Relaxed structures: BeCdZn2S4

One point defect at a time was put into BeCdZn2S4: Zn-on-Be antisite; Cd-on-Zn antisite (site 2 of 2); Cu interstitial. The perfect cell has 32 atoms. Its lattice was held, and the atoms relaxed.

BeCdZn2S4 (R3m), relaxed in r2SCAN+rVV10:
{"group": "R3m", "cell": {"a": 3.772, "c": 37.742}, "sites": [["Be", "3a", 0, 0, 0.7491], ["Cd", "3a", 0, 0, 0.2479], ["S", "3a", 0, 0, 0.1818], ["S", "3a", 0, 0, 0.4321], ["S", "3a", 0, 0, 0.6941], ["S", "3a", 0, 0, 0.9454], ["Zn", "3a", 0, 0, 0.0062], ["Zn", "3a", 0, 0, 0.4934]]}

A neutral Zn-on-Be antisite in BeCdZn2S4 (R3m), 32-atom cell, relaxed in r2SCAN:
{"group": "R3m", "cell": {"a": 7.576, "c": 37.862}, "sites": [["Be", "9b", 0.0033, 0.5016, 0.2492], ["Cd", "3a", 0, 0, 0.7484], ["Cd", "9b", 0.1671, 0.3342, 0.0812], ["S", "3a", 0, 0, 0.1899], ["S", "3a", 0, 0, 0.4454], ["S", "3a", 0, 0, 0.6829], ["S", "3a", 0, 0, 0.932], ["S", "9b", 0, 0.5, 0.6816], ["S", "9b", 0, 0.5, 0.4448], ["S", "9b", 0.1667, 0.3335, 0.5274], ["S", "9b", 0.1758, 0.3516, 0.2666], ["Zn", "3a", 0, 0, 0.2504], ["Zn", "3a", 0, 0, 0.5063], ["Zn", "3a", 0, 0, 0.9931], ["Zn", "9b", 0.0032, 0.5016, 0.5055], ["Zn", "9b", 0.1681, 0.3362, 0.3277]]}

A neutral Zn-on-Be antisite in BeCdZn2S4 (R3m), 32-atom cell, relaxed in PBEsol:
{"group": "R3m", "cell": {"a": 7.521, "c": 37.589}, "sites": [["Be", "9b", 0.168, 0.3359, 0.0839], ["Cd", "3a", 0, 0, 0.2517], ["Cd", "9b", 0.0011, 0.5005, 0.2522], ["S", "3a", 0, 0, 0.0681], ["S", "3a", 0, 0, 0.3171], ["S", "3a", 0, 0, 0.5547], ["S", "3a", 0, 0, 0.8102], ["S", "9b", 0, 0.5, 0.5554], ["S", "9b", 0.0002, 0.5001, 0.8058], ["S", "9b", 0.0186, 0.5093, 0.0669], ["S", "9b", 0.1667, 0.3334, 0.6517], ["Zn", "3a", 0, 0, 0.0068], ["Zn", "3a", 0, 0, 0.4937], ["Zn", "3a", 0, 0, 0.7495], ["Zn", "9b", 0.0028, 0.5014, 0.0056], ["Zn", "9b", 0.1685, 0.3369, 0.8279]]}

A neutral Zn-on-Be antisite in BeCdZn2S4 (R3m), 32-atom cell, relaxed in r2SCAN+rVV10:
{"group": "R3m", "cell": {"a": 7.543, "c": 37.742}, "sites": [["Be", "9b", 0.1681, 0.3362, 0.0841], ["Cd", "3a", 0, 0, 0.2517], ["Cd", "9b", 0.001, 0.5005, 0.2523], ["S", "3a", 0, 0, 0.068], ["S", "3a", 0, 0, 0.3171], ["S", "3a", 0, 0, 0.5545], ["S", "3a", 0, 0, 0.81], ["S", "9b", 0.0001, 0.5, 0.5552], ["S", "9b", 0.0001, 0.5001, 0.8059], ["S", "9b", 0.0183, 0.5091, 0.0668], ["S", "9b", 0.1667, 0.3334, 0.6518], ["Zn", "3a", 0, 0, 0.0069], ["Zn", "3a", 0, 0, 0.4937], ["Zn", "3a", 0, 0, 0.7495], ["Zn", "9b", 0.0029, 0.5014, 0.0057], ["Zn", "9b", 0.1683, 0.3366, 0.8279]]}

A neutral Cd-on-Zn antisite (site 2 of 2) in BeCdZn2S4 (R3m), 32-atom cell, relaxed in r2SCAN:
{"group": "R3m", "cell": {"a": 7.576, "c": 37.862}, "sites": [["Be", "3a", 0, 0, 0.2489], ["Be", "9b", 0.0002, 0.5001, 0.2481], ["Cd", "3a", 0, 0, 0.7472], ["Cd", "3a", 0, 0, 0.9935], ["Cd", "9b", 0.1675, 0.335, 0.0826], ["S", "3a", 0, 0, 0.1939], ["S", "3a", 0, 0, 0.4464], ["S", "3a", 0, 0, 0.6812], ["S", "3a", 0, 0, 0.9283], ["S", "9b", 0.0002, 0.5001, 0.9318], ["S", "9b", 0.001, 0.5005, 0.1936], ["S", "9b", 0.0022, 0.5011, 0.4455], ["S", "9b", 0.1758, 0.3517, 0.017], ["Zn", "3a", 0, 0, 0.5065], ["Zn", "9b", 0, 0.5, 0.9932], ["Zn", "9b", 0.0001, 0.5, 0.5062]]}

A neutral Cd-on-Zn antisite (site 2 of 2) in BeCdZn2S4 (R3m), 32-atom cell, relaxed in PBEsol:
{"group": "R3m", "cell": {"a": 7.521, "c": 37.589}, "sites": [["Be", "3a", 0, 0, 0.2509], ["Be", "9b", 0.1669, 0.3338, 0.5849], ["Cd", "3a", 0, 0, 0.5065], ["Cd", "3a", 0, 0, 0.7528], ["Cd", "9b", 0.0016, 0.5008, 0.7508], ["S", "3a", 0, 0, 0.0537], ["S", "3a", 0, 0, 0.306], ["S", "3a", 0, 0, 0.5718], ["S", "3a", 0, 0, 0.8187], ["S", "9b", 0.0182, 0.5091, 0.8163], ["S", "9b", 0.1667, 0.3334, 0.9017], ["S", "9b", 0.1671, 0.3343, 0.6397], ["S", "9b", 0.1678, 0.3356, 0.388], ["Zn", "3a", 0, 0, 0.9935], ["Zn", "9b", 0.0003, 0.5002, 0.5069], ["Zn", "9b", 0.1667, 0.3334, 0.3272]]}

A neutral Cd-on-Zn antisite (site 2 of 2) in BeCdZn2S4 (R3m), 32-atom cell, relaxed in r2SCAN+rVV10:
{"group": "R3m", "cell": {"a": 7.543, "c": 37.742}, "sites": [["Be", "3a", 0, 0, 0.2511], ["Be", "9b", 0.1668, 0.3337, 0.5851], ["Cd", "3a", 0, 0, 0.5065], ["Cd", "3a", 0, 0, 0.7529], ["Cd", "9b", 0.0015, 0.5008, 0.7508], ["S", "3a", 0, 0, 0.0535], ["S", "3a", 0, 0, 0.3061], ["S", "3a", 0, 0, 0.5718], ["S", "3a", 0, 0, 0.8189], ["S", "9b", 0.0185, 0.5092, 0.8163], ["S", "9b", 0.1668, 0.3335, 0.9015], ["S", "9b", 0.1672, 0.3344, 0.6397], ["S", "9b", 0.1679, 0.3358, 0.3878], ["Zn", "3a", 0, 0, 0.9935], ["Zn", "9b", 0.0001, 0.5, 0.5069], ["Zn", "9b", 0.1667, 0.3335, 0.3272]]}

A neutral Cu interstitial in BeCdZn2S4 (R3m), 32-atom cell, spin-polarized, relaxed in r2SCAN:
{"group": "R3m", "cell": {"a": 7.576, "c": 37.862}, "sites": [["Be", "3a", 0, 0, 0.2596], ["Be", "9b", 0.1667, 0.3334, 0.5929], ["Cd", "3a", 0, 0, 0.752], ["Cd", "9b", 0.1703, 0.3407, 0.0901], ["Cu", "3a", 0, 0, 0.1341], ["S", "3a", 0, 0, 0.2046], ["S", "3a", 0, 0, 0.4564], ["S", "3a", 0, 0, 0.6863], ["S", "3a", 0, 0, 0.9419], ["S", "9b", 0.0017, 0.5008, 0.2049], ["S", "9b", 0.0026, 0.5013, 0.9412], ["S", "9b", 0.0112, 0.5056, 0.4567], ["S", "9b", 0.1668, 0.3337, 0.0241], ["Zn", "3a", 0, 0, 0.0032], ["Zn", "3a", 0, 0, 0.517], ["Zn", "9b", 0.0041, 0.502, 0.0022], ["Zn", "9b", 0.0058, 0.5029, 0.5179]]}

A neutral Cu interstitial in BeCdZn2S4 (R3m), 32-atom cell, spin-polarized, relaxed in PBEsol:
{"group": "R3m", "cell": {"a": 7.521, "c": 37.589}, "sites": [["Be", "3a", 0, 0, 0.255], ["Be", "9b", 0.0003, 0.5001, 0.2554], ["Cd", "3a", 0, 0, 0.7639], ["Cd", "9b", 0.0058, 0.5029, 0.7582], ["Cu", "3a", 0, 0, 0.3793], ["S", "3a", 0, 0, 0.059], ["S", "3a", 0, 0, 0.3103], ["S", "3a", 0, 0, 0.5734], ["S", "3a", 0, 0, 0.8292], ["S", "9b", 0, 0.5, 0.8241], ["S", "9b", 0.1674, 0.3349, 0.6436], ["S", "9b", 0.168, 0.3359, 0.9074], ["S", "9b", 0.173, 0.346, 0.3923], ["Zn", "3a", 0, 0, 0.5119], ["Zn", "3a", 0, 0, 0.9983], ["Zn", "9b", 0.1691, 0.3382, 0.3309], ["Zn", "9b", 0.1692, 0.3385, 0.8462]]}

A neutral Cu interstitial in BeCdZn2S4 (R3m), 32-atom cell, spin-polarized, relaxed in r2SCAN+rVV10:
{"group": "R3m", "cell": {"a": 7.543, "c": 37.742}, "sites": [["Be", "3a", 0, 0, 0.2554], ["Be", "9b", 0, 0.5, 0.2555], ["Cd", "3a", 0, 0, 0.7636], ["Cd", "9b", 0.0065, 0.5033, 0.7583], ["Cu", "3a", 0, 0, 0.3804], ["S", "3a", 0, 0, 0.0587], ["S", "3a", 0, 0, 0.3106], ["S", "3a", 0, 0, 0.5732], ["S", "3a", 0, 0, 0.8292], ["S", "9b", 0.0002, 0.5001, 0.8243], ["S", "9b", 0.1676, 0.3351, 0.6435], ["S", "9b", 0.168, 0.336, 0.9073], ["S", "9b", 0.173, 0.3459, 0.3919], ["Zn", "3a", 0, 0, 0.5119], ["Zn", "3a", 0, 0, 0.9982], ["Zn", "9b", 0.169, 0.3381, 0.8463], ["Zn", "9b", 0.1697, 0.3393, 0.3307]]}
